Monoclinic ZnFe2Se4 from first principles

ZnFe2Se4 was modelled from CoFe2Se4 (C2/m) by replacing Co by Zn.

The geometry is from PBEsol (our DFT code, 420 eV cutoff) under symmetry constraints. Values from the hybrid HSE06 (our DFT code) and the machine-learned potential PET-OMat-S follow a separate relaxation.

Computing times, on virtual CPUs of a shared AMD EPYC server
Method | k-points | One run
PBEsol (our DFT code) | 11×7×11 | 92 s on 2 CPUs
r2SCAN (our DFT code) | 11×7×11 | 2.1 min on 2 CPUs
HSE06 (our DFT code) | 9×6×9 | 2 min on 16 CPUs
PET-OMat-S | n/a | under 1 s on 1 CPU
PBEsol+DMFT (w2dynamics) | 10×6×10 | not given
One run is the wall time to compute the 7-atom cell from scratch, at fixed geometry with those k-points, plus any analysis of its bands, orbitals and charges, which differs between methods. DMFT's k-points and times are for primitive cells, which can have fewer atoms, and one run covers its bands and all the iterations of its loop.

A machine-learned potential finds that this structure, once disturbed, distorts and gains at least 20 meV per atom. HSE06 tends to make a metal's bands too wide and its moments too large, so a GGA is often nearer to measurement. The spins were started parallel, and another order may lie lower.

The crystal is monoclinic (C2/m). Its primitive cell in JSON:
{"lattice_angstrom": [[0.0, 3.5865, 0.0], [-2.8149, 0.0, 5.2386], [6.344, -1.7932, 0.0569]], "species": ["Fe", "Fe", "Zn", "Se", "Se", "Se", "Se"], "fractional": [[0.2516, 0.2917, 0.5033], [0.7484, 0.7083, 0.4967], [0.0, 0.0, 0.0], [0.1254, 0.4801, 0.2509], [0.8746, 0.5199, 0.7491], [0.3519, 0.0159, 0.7037], [0.6481, 0.9841, 0.2963]]}

At 0 K, PBEsol finds no imaginary vibration at the zone centre, though r2SCAN in our DFT code finds it unstable, with imaginary vibration at the zone centre (down to 460i cm⁻¹).

Formation energy (eV/atom): PBEsol gives −0.267, PET-OMat-S gives −0.220
Spin moment per atom (μB): PBEsol gives 0.28, HSE06 gives 0.86
Volume per atom (Å³): PBEsol gives 17.11, PET-OMat-S gives 18.48
Bulk modulus (GPa): PBEsol gives 79

It has no band gap in PBEsol, and the states at the Fermi level are mainly Fe d and Se p. It has none in HSE06 either. VdW-DF2 in the program VASP disagrees on the volume per atom, giving 20.89 Å³. Dynamical mean-field theory (PBEsol+DMFT in w2dynamics; U = 6.6 eV and J = 0.82 eV on Fe d; a static U of 3 eV on Se p) describes the paramagnet at 600 K. Such results depend on U and J, and some true Mott insulators stay metals. The paramagnet is a metal whose quasiparticles are damped, so its mass enhancement is rough. It has a mass enhancement of 2.0 and unscreened d moments of up to 0.9 μB.